Computed properties of V5Ir2Fe (I4/mmm)

This crystal was derived from V5Ru2Fe (I4/mmm) by replacing Ru by Ir.

VASP relaxed the cell in PBEsol, with PBE PAW potentials (V_sv, Fe, Ir), a 500 eV cutoff, Gaussian smearing of 0.1 eV. A copy was also relaxed with the machine-learned potential SevenNet-l3i5 and BEEF-vdW (VASP).

Computing times, on virtual CPUs of a shared Intel Xeon server
Method | k-points | One run
PBEsol (VASP) | 8×8×8 | not given
BEEF-vdW (VASP) | 8×8×8 | not given
r2SCAN (Quantum ESPRESSO) | 8×8×8 | 23 min on 16 CPUs
SevenNet-l3i5 | n/a | under 1 s on 1 CPU
PBEsol+DMFT (w2dynamics) | 10×10×10 | not given
One run is the wall time to compute the 8-atom cell from scratch, at fixed geometry with those k-points, plus any analysis of its bands, orbitals and charges, which differs between methods. DMFT's k-points and times are for primitive cells, which can have fewer atoms, and one run covers its bands and all the iterations of its loop.

BEEF-vdW is a GGA with nonlocal correlation for dispersion forces, fitted with surface chemistry in mind. The density of states is a broadened average over interpolated bands, and can be 20% or more from the value at the Fermi level itself. Bulk V5Ir2Fe was computed with parallel spins. At its relaxed geometry under PBEsol, one antiparallel start ends within 15 meV per magnetic atom, so the true order is left open.

Tetragonal, I4/mmm (No. 139), with a = 4.092 Å, c = 12.164 Å
V 2a (0, 0, 0), 8g (0, 1/2, 0.1143)
Fe 2b (0, 0, 1/2)
Ir 4e (0, 0, 0.2501)

Method | Formation energy (eV/atom) | Spin moment per atom (μB) | Volume per atom (Å³) | Density of states at E_F (states/eV per atom)
PBEsol | −0.317 | 0.16 | 12.73 | 1.04
SevenNet-l3i5 | −0.320 | n/a | 13.23 | n/a
BEEF-vdW | −0.297 | 0.18 | 13.27 | 1.06

It has no band gap in PBEsol, and the states at the Fermi level are mainly V d. Dynamical mean-field theory (PBEsol+DMFT in w2dynamics; U = 6.6 eV and J = 0.82 eV on Fe d; U = 4.9 eV and J = 0.64 eV on V d) describes the paramagnet at 600 K. Such results depend on U and J. The paramagnet is a metal whose quasiparticles are damped, so its mass enhancement is rough. It has a mass enhancement of 1.8 and unscreened d moments of up to 1.0 μB.

At 0 K, SevenNet-l3i5 finds it unstable against strain.